Relaxed structures: Hf3RuZn2

The outermost plane of Ru on both faces of a (110) film of Hf3RuZn2 was replaced by Mn, Co or Os. The film has 24 atoms in its cell. They relaxed, at the in-plane lattice that an earlier step gave it.

A (110) film of Hf3RuZn2, about 9 Å thick, relaxed in PBEsol:
24
Lattice="9.7757 0 0 0 4.5728 0 0 0 19.8591" pbc="T T F"
Hf 3.409 2.286 6.448
Hf 6.366 2.286 6.448
Zn 1.614 0 6.459
Zn 8.161 0 6.459
Ru 4.888 0 6.643
Hf 0 2.286 6.636
Hf 3.322 0 8.74
Hf 6.453 0 8.74
Hf 0 0 8.839
Zn 1.73 2.286 8.801
Ru 4.888 2.286 8.786
Zn 8.046 2.286 8.801
Hf 0 2.286 11.02
Zn 1.73 0 11.058
Ru 4.888 0 11.074
Zn 8.046 0 11.058
Hf 3.322 2.286 11.119
Hf 6.453 2.286 11.119
Hf 0 0 13.223
Ru 4.888 2.286 13.216
Hf 3.409 0 13.411
Hf 6.366 0 13.411
Zn 1.614 2.286 13.4
Zn 8.161 2.286 13.4

A (110) film of Hf3RuZn2, about 9 Å thick, relaxed in r2SCAN:
24
Lattice="9.7757 0 0 0 4.5728 0 0 0 19.8591" pbc="T T F"
Zn 1.614 0 6.416
Zn 8.161 0 6.416
Hf 3.404 2.286 6.385
Hf 6.371 2.286 6.385
Ru 4.888 0 6.611
Hf 0 2.286 6.574
Hf 3.322 0 8.723
Hf 6.454 0 8.723
Hf 0 0 8.822
Zn 1.73 2.286 8.784
Ru 4.888 2.286 8.772
Zn 8.046 2.286 8.784
Hf 0 2.286 11.037
Zn 1.73 0 11.075
Ru 4.888 0 11.087
Zn 8.046 0 11.075
Hf 3.322 2.286 11.136
Hf 6.454 2.286 11.136
Ru 4.888 2.286 13.249
Hf 0 0 13.285
Zn 1.614 2.286 13.443
Zn 8.161 2.286 13.443
Hf 3.404 0 13.474
Hf 6.371 0 13.474

A (110) film of Hf3RuZn2, about 9 Å thick, with Mn for the outermost Ru, relaxed in PBEsol:
24
Lattice="9.7757 0 0 0 4.5728 0 0 0 19.962" pbc="T T F"
Zn 1.642 0 6.533
Zn 8.134 0 6.533
Hf 3.443 2.286 6.515
Hf 6.333 2.286 6.515
Hf 0 2.286 6.737
Mn 4.888 0 6.754
Hf 3.349 0 8.763
Hf 6.426 0 8.763
Ru 4.888 2.286 8.839
Hf 0 0 8.898
Zn 1.761 2.286 8.872
Zn 8.015 2.286 8.872
Zn 1.761 0 11.09
Ru 4.888 0 11.123
Zn 8.015 0 11.09
Hf 0 2.286 11.064
Hf 3.349 2.286 11.199
Hf 6.426 2.286 11.199
Hf 0 0 13.225
Mn 4.888 2.286 13.208
Hf 3.443 0 13.447
Hf 6.333 0 13.447
Zn 1.642 2.286 13.429
Zn 8.134 2.286 13.429

A (110) film of Hf3RuZn2, about 9 Å thick, with Mn for the outermost Ru, relaxed in r2SCAN:
24
Lattice="9.7757 0 0 0 4.5728 0 0 0 19.962" pbc="T T F"
Zn 1.658 0 6.501
Zn 8.118 0 6.501
Hf 3.438 2.286 6.452
Hf 6.338 2.286 6.452
Mn 4.888 0 6.712
Hf 0 2.286 6.667
Hf 3.348 0 8.751
Hf 6.428 0 8.751
Ru 4.888 2.286 8.82
Hf 0 0 8.878
Zn 1.753 2.286 8.852
Zn 8.022 2.286 8.852
Zn 1.753 0 11.11
Ru 4.888 0 11.142
Zn 8.022 0 11.11
Hf 0 2.286 11.084
Hf 3.348 2.286 11.211
Hf 6.428 2.286 11.211
Mn 4.888 2.286 13.25
Hf 0 0 13.295
Hf 3.438 0 13.51
Hf 6.338 0 13.51
Zn 1.658 2.286 13.461
Zn 8.118 2.286 13.461

A (110) film of Hf3RuZn2, about 9 Å thick, with Co for the outermost Ru, relaxed in PBEsol:
24
Lattice="9.7757 0 0 0 4.5728 0 0 0 19.962" pbc="T T F"
Zn 1.602 0 6.491
Zn 8.173 0 6.491
Hf 3.422 2.286 6.532
Hf 6.353 2.286 6.532
Hf 0 2.286 6.71
Co 4.888 0 6.808
Hf 3.327 0 8.773
Hf 6.448 0 8.773
Ru 4.888 2.286 8.837
Hf 0 0 8.899
Zn 1.734 2.286 8.864
Zn 8.041 2.286 8.864
Zn 1.734 0 11.098
Ru 4.888 0 11.125
Zn 8.041 0 11.098
Hf 0 2.286 11.063
Hf 3.327 2.286 11.189
Hf 6.448 2.286 11.189
Co 4.888 2.286 13.154
Hf 0 0 13.252
Hf 3.422 0 13.43
Hf 6.353 0 13.43
Zn 1.602 2.286 13.471
Zn 8.173 2.286 13.471

A (110) film of Hf3RuZn2, about 9 Å thick, with Co for the outermost Ru, relaxed in r2SCAN:
24
Lattice="9.7757 0 0 0 4.5728 0 0 0 19.962" pbc="T T F"
Zn 1.608 0 6.447
Zn 8.168 0 6.447
Hf 3.413 2.286 6.473
Hf 6.363 2.286 6.473
Hf 0 2.286 6.638
Co 4.888 0 6.784
Hf 3.323 0 8.762
Hf 6.453 0 8.762
Zn 1.728 2.286 8.845
Ru 4.888 2.286 8.822
Zn 8.048 2.286 8.845
Hf 0 0 8.879
Zn 1.728 0 11.117
Ru 4.888 0 11.14
Zn 8.048 0 11.117
Hf 0 2.286 11.083
Hf 3.323 2.286 11.2
Hf 6.453 2.286 11.2
Co 4.888 2.286 13.178
Hf 0 0 13.324
Hf 3.413 0 13.489
Hf 6.363 0 13.489
Zn 1.608 2.286 13.515
Zn 8.168 2.286 13.515

A (110) film of Hf3RuZn2, about 9 Å thick, with Os for the outermost Ru, relaxed in PBEsol:
24
Lattice="9.7757 0 0 0 4.5728 0 0 0 19.962" pbc="T T F"
Zn 1.603 0 6.517
Zn 8.172 0 6.517
Hf 3.411 2.286 6.469
Hf 6.365 2.286 6.469
Os 4.888 0 6.675
Hf 0 2.286 6.699
Hf 3.321 0 8.789
Hf 6.454 0 8.789
Zn 1.743 2.286 8.844
Ru 4.888 2.286 8.839
Zn 8.033 2.286 8.844
Hf 0 0 8.902
Zn 1.743 0 11.118
Ru 4.888 0 11.123
Zn 8.033 0 11.118
Hf 0 2.286 11.06
Hf 3.321 2.286 11.173
Hf 6.454 2.286 11.173
Hf 0 0 13.263
Os 4.888 2.286 13.287
Zn 1.603 2.286 13.445
Zn 8.172 2.286 13.445
Hf 3.411 0 13.493
Hf 6.365 0 13.493

A (110) film of Hf3RuZn2, about 9 Å thick, with Os for the outermost Ru, relaxed in r2SCAN:
24
Lattice="9.7757 0 0 0 4.5728 0 0 0 19.962" pbc="T T F"
Hf 3.406 2.286 6.408
Hf 6.37 2.286 6.408
Zn 1.605 0 6.474
Zn 8.171 0 6.474
Os 4.888 0 6.647
Hf 0 2.286 6.63
Hf 3.32 0 8.774
Hf 6.456 0 8.774
Zn 1.738 2.286 8.826
Ru 4.888 2.286 8.827
Zn 8.038 2.286 8.826
Hf 0 0 8.882
Zn 1.738 0 11.136
Ru 4.888 0 11.135
Zn 8.038 0 11.136
Hf 0 2.286 11.08
Hf 3.32 2.286 11.188
Hf 6.456 2.286 11.188
Hf 0 0 13.332
Os 4.888 2.286 13.315
Zn 1.605 2.286 13.488
Zn 8.171 2.286 13.488
Hf 3.406 0 13.554
Hf 6.37 0 13.554
